Mg6Zn2SeS5Te2 (Fmm2)

This crystal was derived from Cd3ZnSe3Te (Pmm2; itself made from CdSe by substitution) by replacing Cd by Mg, then replacing 83.3% of the Se by S in an ordered pattern.

Method
We optimised the atoms and lattice with plane-wave HSE06 in VASP, keeping the symmetry. For comparison we relaxed it with r2SCAN (VASP) and the machine-learned potential SevenNet-0.

Computing times, on virtual CPUs of a shared Intel Xeon server
Method | k-points | One run
HSE06 (VASP) | 3×3×3 | 7.5 min on 16 CPUs
r2SCAN (VASP) | 4×4×4 | 3.4 min on 6 CPUs
LMBJ (VASP) | 4×4×4 | 8.3 min on 1 CPU
B1WC (VASP) | 2×2×2 | 3 min on 4 CPUs
SevenNet-0 | n/a | under 1 s on 1 CPU
One run is the wall time to compute the 16-atom cell from scratch, at fixed geometry with those k-points, plus any analysis of its bands, orbitals and charges, which differs between methods. Semilocal runs correct the energies, forces and stresses of HSE06 (VASP) for a coarse k-mesh, and a single run's time leaves them out.

Spin-orbit coupling is left out of the properties listed below, though the crystal holds Te. The formation energy's elemental references include the S8 molecule. The HSE06 k-mesh is coarse, which can put its gap about 0.05 eV off.

Properties
Method | Band gap (eV) | Formation energy (eV/atom) | Volume per atom (Å³) | Bulk modulus (GPa)
HSE06 | 2.27 | −1.234 | 24.67 | n/a
r2SCAN | 1.89 | −1.295 | 24.55 | n/a
SevenNet-0 | n/a | −1.109 | 25.18 | 46

In HSE06 the gap is indirect. PBEsol in the program VASP disagrees on the band gap, giving 1.27 eV.

Stability
At 0 K, SevenNet-0 finds no imaginary vibration in a supercell of 64 atoms. Its HSE06 energy of mixing from Mg3ZnSe3Te and Mg3ZnS3Te in the Pmm2 structure is +5 meV/atom.

Structure
data_Mg6Zn2SeS5Te2
_symmetry_space_group_name_H-M 'Fmm2'
_symmetry_Int_Tables_number 42
_cell_length_a 8.213
_cell_length_b 8.309
_cell_length_c 23.141
_cell_angle_alpha 90
_cell_angle_beta 90
_cell_angle_gamma 90
loop_
_atom_site_label
_atom_site_fract_x
_atom_site_fract_y
_atom_site_fract_z
Zn1 0 0.2475 0.2616
S1 0.25 0.25 0.0567
Se1 0 0 0.4365
S2 0 0 0.9364
S3 0.25 0.25 0.3166
Mg1 0.2528 0 0.1148
Mg2 0 0.2573 0.4971
Mg3 0.2571 0 0.3739
Te1 0 0 0.6938
Te2 0 0 0.1919